Relaxed structures: YRhPt

In YRhPt, one Rh atom in 12 was replaced by Ni or Ag. All runs used one cell of 36 atoms, in which the atoms and the lattice relaxed.

YRhPt (C2/m), relaxed in r2SCAN:
{"group": "C2/m", "cell": {"a": 9.273, "b": 5.359, "c": 5.341, "beta": 125.16}, "sites": [["Pt", "4e", 0.25, 0.25, 0], ["Rh", "2a", 0, 0, 0], ["Rh", "2c", 0, 0, 0.5], ["Y", "4i", 0.126, 0.5, 0.376]]}

YRhPt (C2/m), relaxed in PBEsol:
{"group": "C2/m", "cell": {"a": 9.205, "b": 5.321, "c": 5.304, "beta": 125.16}, "sites": [["Pt", "4e", 0.25, 0.25, 0], ["Rh", "2b", 0, 0.5, 0], ["Rh", "2d", 0, 0.5, 0.5], ["Y", "4i", 0.1259, 0, 0.3759]]}

YRhPt (C2/m), relaxed in HSE06:
{"group": "C2/m", "cell": {"a": 9.25, "b": 5.341, "c": 5.334, "beta": 125.2}, "sites": [["Pt", "4e", 0.25, 0.25, 0], ["Rh", "2b", 0, 0.5, 0], ["Rh", "2d", 0, 0.5, 0.5], ["Y", "4i", 0.1254, 0, 0.3755]]}

YRhPt (C2/m), relaxed in HSE12s:
{"group": "C2/m", "cell": {"a": 9.234, "b": 5.332, "c": 5.329, "beta": 125.21}, "sites": [["Pt", "4e", 0.25, 0.25, 0], ["Rh", "2b", 0, 0.5, 0], ["Rh", "2d", 0, 0.5, 0.5], ["Y", "4i", 0.1253, 0, 0.3753]]}

Ni substituting for Rh in YRhPt (C2/m), 1 in 12, relaxed in r2SCAN:
{"group": "C2/m", "cell": {"a": 9.196, "b": 16.102, "c": 9.291, "beta": 109.78}, "sites": [["Ni", "2a", 0, 0, 0], ["Pt", "4e", 0.25, 0.25, 0], ["Pt", "4f", 0.25, 0.25, 0.5], ["Pt", "8j", 0.2404, 0.0831, 0.9976], ["Pt", "8j", 0.25, 0.4166, 0.4997], ["Rh", "2d", 0, 0.5, 0.5], ["Rh", "4g", 0, 0.338, 0], ["Rh", "4h", 0, 0.1669, 0.5], ["Rh", "4i", 0.2432, 0, 0.2474], ["Rh", "8j", 0.2499, 0.1667, 0.7499], ["Y", "4i", 0.0605, 0, 0.6879], ["Y", "4i", 0.0613, 0.5, 0.1875], ["Y", "8j", 0.0616, 0.1676, 0.188], ["Y", "8j", 0.062, 0.3337, 0.688]]}

Ni substituting for Rh in YRhPt (C2/m), 1 in 12, relaxed in PBEsol:
{"group": "C2/m", "cell": {"a": 9.133, "b": 15.989, "c": 9.221, "beta": 109.75}, "sites": [["Ni", "2b", 0, 0.5, 0], ["Pt", "4e", 0.25, 0.25, 0], ["Pt", "4f", 0.25, 0.25, 0.5], ["Pt", "8j", 0.2413, 0.417, 0.9979], ["Pt", "8j", 0.25, 0.0834, 0.4997], ["Rh", "2c", 0, 0, 0.5], ["Rh", "4g", 0, 0.1624, 0], ["Rh", "4h", 0, 0.3332, 0.5], ["Rh", "4i", 0.2439, 0.5, 0.2476], ["Rh", "8j", 0.2499, 0.3333, 0.7499], ["Y", "4i", 0.0609, 0.5, 0.6879], ["Y", "4i", 0.0612, 0, 0.1876], ["Y", "8j", 0.0619, 0.3325, 0.188], ["Y", "8j", 0.0621, 0.1664, 0.6879]]}

Ni substituting for Rh in YRhPt (C2/m), 1 in 12, relaxed in HSE06:
{"group": "C2/m", "cell": {"a": 9.172, "b": 16.052, "c": 9.273, "beta": 109.68}, "sites": [["Ni", "2b", 0, 0.5, 0], ["Pt", "4e", 0.25, 0.25, 0], ["Pt", "4f", 0.25, 0.25, 0.5], ["Pt", "8j", 0.2404, 0.4169, 0.9975], ["Pt", "8j", 0.2499, 0.4166, 0.5004], ["Rh", "2c", 0, 0, 0.5], ["Rh", "4g", 0, 0.1617, 0], ["Rh", "4h", 0, 0.3331, 0.5], ["Rh", "4i", 0.2442, 0.5, 0.2476], ["Rh", "8j", 0.2497, 0.3332, 0.7497], ["Y", "4i", 0.0599, 0.5, 0.6874], ["Y", "4i", 0.0623, 0, 0.1874], ["Y", "8j", 0.0618, 0.3321, 0.1877], ["Y", "8j", 0.062, 0.1663, 0.6875]]}

Ni substituting for Rh in YRhPt (C2/m), 1 in 12, relaxed in HSE12s:
{"group": "C2/m", "cell": {"a": 9.153, "b": 16.031, "c": 9.262, "beta": 109.62}, "sites": [["Ni", "2a", 0, 0, 0], ["Pt", "4e", 0.25, 0.25, 0], ["Pt", "4f", 0.25, 0.25, 0.5], ["Pt", "8j", 0.2392, 0.0832, 0.997], ["Pt", "8j", 0.2499, 0.0834, 0.5005], ["Rh", "2d", 0, 0.5, 0.5], ["Rh", "4g", 0, 0.3388, 0], ["Rh", "4h", 0, 0.1671, 0.5], ["Rh", "4i", 0.244, 0, 0.2477], ["Rh", "8j", 0.2496, 0.1668, 0.7496], ["Y", "4i", 0.0595, 0, 0.687], ["Y", "4i", 0.0625, 0.5, 0.1871], ["Y", "8j", 0.0617, 0.1682, 0.1878], ["Y", "8j", 0.0622, 0.334, 0.6874]]}

Ag substituting for Rh in YRhPt (C2/m), 1 in 12, relaxed in r2SCAN:
{"group": "C2/m", "cell": {"a": 9.271, "b": 16.135, "c": 9.315, "beta": 109.82}, "sites": [["Ag", "2b", 0, 0.5, 0], ["Pt", "4e", 0.25, 0.25, 0], ["Pt", "4f", 0.25, 0.25, 0.5], ["Pt", "8j", 0.2466, 0.0837, 0.9994], ["Pt", "8j", 0.2494, 0.4167, 0.5004], ["Rh", "2c", 0, 0, 0.5], ["Rh", "4g", 0, 0.1672, 0], ["Rh", "4h", 0, 0.3329, 0.5], ["Rh", "4i", 0.245, 0, 0.7478], ["Rh", "8j", 0.2492, 0.3329, 0.7497], ["Y", "4i", 0.0619, 0.5, 0.6848], ["Y", "4i", 0.0639, 0, 0.1889], ["Y", "8j", 0.0616, 0.1661, 0.6871], ["Y", "8j", 0.0628, 0.3301, 0.1904]]}

Ag substituting for Rh in YRhPt (C2/m), 1 in 12, relaxed in PBEsol:
{"group": "C2/m", "cell": {"a": 9.206, "b": 16.02, "c": 9.245, "beta": 109.77}, "sites": [["Ag", "2b", 0, 0.5, 0], ["Pt", "4e", 0.25, 0.25, 0], ["Pt", "4f", 0.25, 0.25, 0.5], ["Pt", "8j", 0.2467, 0.0837, 0.9994], ["Pt", "8j", 0.2494, 0.4167, 0.5004], ["Rh", "2c", 0, 0, 0.5], ["Rh", "4g", 0, 0.1669, 0], ["Rh", "4h", 0, 0.333, 0.5], ["Rh", "4i", 0.2449, 0, 0.7479], ["Rh", "8j", 0.2493, 0.3328, 0.7497], ["Y", "4i", 0.0621, 0.5, 0.6851], ["Y", "4i", 0.0638, 0, 0.1888], ["Y", "8j", 0.0616, 0.1662, 0.6871], ["Y", "8j", 0.063, 0.3304, 0.1902]]}

Ag substituting for Rh in YRhPt (C2/m), 1 in 12, relaxed in HSE06:
{"group": "C2/m", "cell": {"a": 9.253, "b": 16.085, "c": 9.3, "beta": 109.77}, "sites": [["Ag", "2b", 0, 0.5, 0], ["Pt", "4e", 0.25, 0.25, 0], ["Pt", "4f", 0.25, 0.25, 0.5], ["Pt", "8j", 0.2462, 0.0837, 0.9993], ["Pt", "8j", 0.2494, 0.4167, 0.5005], ["Rh", "2c", 0, 0, 0.5], ["Rh", "4g", 0, 0.1679, 0], ["Rh", "4h", 0, 0.3328, 0.5], ["Rh", "4i", 0.2442, 0, 0.7477], ["Rh", "8j", 0.249, 0.333, 0.7497], ["Y", "4i", 0.0617, 0.5, 0.6841], ["Y", "4i", 0.0645, 0, 0.1888], ["Y", "8j", 0.0619, 0.166, 0.6865], ["Y", "8j", 0.063, 0.3295, 0.1904]]}

Ag substituting for Rh in YRhPt (C2/m), 1 in 12, relaxed in HSE12s:
{"group": "C2/m", "cell": {"a": 9.239, "b": 16.062, "c": 9.288, "beta": 109.7}, "sites": [["Ag", "2b", 0, 0.5, 0], ["Pt", "4e", 0.25, 0.25, 0], ["Pt", "4f", 0.25, 0.25, 0.5], ["Pt", "8j", 0.2462, 0.0837, 0.9992], ["Pt", "8j", 0.2494, 0.4167, 0.5004], ["Rh", "2c", 0, 0, 0.5], ["Rh", "4g", 0, 0.1683, 0], ["Rh", "4h", 0, 0.3327, 0.5], ["Rh", "4i", 0.244, 0, 0.7476], ["Rh", "8j", 0.2491, 0.333, 0.7496], ["Y", "4i", 0.0618, 0.5, 0.6836], ["Y", "4i", 0.0645, 0, 0.1886], ["Y", "8j", 0.0624, 0.1657, 0.6863], ["Y", "8j", 0.0626, 0.329, 0.1905]]}
